Relaxed structures: Zn2STe

Hydrostatic pressure was applied to Zn2STe. The atoms and the lattice relaxed at each pressure.

Zn2STe (P3m1), relaxed in PBEsol (VASP):
{"group": "P3m1", "cell": {"a": 4.038, "c": 6.646}, "sites": [["S", "1b", "1/3", "2/3", 0.377], ["Te", "1c", "2/3", "1/3", 0.8698], ["Zn", "1b", "1/3", "2/3", 0.0288], ["Zn", "1c", "2/3", "1/3", 0.4744]]}

Zn2STe (P3m1), relaxed in LDA (SIESTA):
{"group": "P3m1", "cell": {"a": 3.989, "c": 6.564}, "sites": [["S", "1b", "1/3", "2/3", 0.3786], ["Te", "1c", "2/3", "1/3", 0.8688], ["Zn", "1b", "1/3", "2/3", 0.0314], ["Zn", "1c", "2/3", "1/3", 0.4712]]}

Zn2STe (P3m1), at 0.5 GPa, relaxed in PBEsol (VASP):
{"group": "P3m1", "cell": {"a": 4.026, "c": 6.63}, "sites": [["S", "1b", "1/3", "2/3", 0.3772], ["Te", "1c", "2/3", "1/3", 0.8695], ["Zn", "1b", "1/3", "2/3", 0.0291], ["Zn", "1c", "2/3", "1/3", 0.4742]]}

Zn2STe (P3m1), at 0.5 GPa, relaxed in LDA (SIESTA):
{"group": "P3m1", "cell": {"a": 3.979, "c": 6.55}, "sites": [["S", "1b", "1/3", "2/3", 0.3788], ["Te", "1c", "2/3", "1/3", 0.8685], ["Zn", "1b", "1/3", "2/3", 0.0315], ["Zn", "1c", "2/3", "1/3", 0.4712]]}

Zn2STe (P3m1), at 1 GPa, relaxed in PBEsol (VASP):
{"group": "P3m1", "cell": {"a": 4.015, "c": 6.616}, "sites": [["S", "1b", "1/3", "2/3", 0.3774], ["Te", "1c", "2/3", "1/3", 0.8693], ["Zn", "1b", "1/3", "2/3", 0.0293], ["Zn", "1c", "2/3", "1/3", 0.4741]]}

Zn2STe (P3m1), at 1 GPa, relaxed in LDA (SIESTA):
{"group": "P3m1", "cell": {"a": 3.969, "c": 6.539}, "sites": [["S", "1b", "1/3", "2/3", 0.379], ["Te", "1c", "2/3", "1/3", 0.8683], ["Zn", "1b", "1/3", "2/3", 0.0318], ["Zn", "1c", "2/3", "1/3", 0.4708]]}

Zn2STe (P3m1), at 2 GPa, relaxed in PBEsol (VASP):
{"group": "P3m1", "cell": {"a": 3.994, "c": 6.587}, "sites": [["S", "1b", "1/3", "2/3", 0.3778], ["Te", "1c", "2/3", "1/3", 0.8687], ["Zn", "1b", "1/3", "2/3", 0.0297], ["Zn", "1c", "2/3", "1/3", 0.4738]]}

Zn2STe (P3m1), at 2 GPa, relaxed in LDA (SIESTA):
{"group": "P3m1", "cell": {"a": 3.951, "c": 6.515}, "sites": [["S", "1b", "1/3", "2/3", 0.3794], ["Te", "1c", "2/3", "1/3", 0.8679], ["Zn", "1b", "1/3", "2/3", 0.0322], ["Zn", "1c", "2/3", "1/3", 0.4706]]}
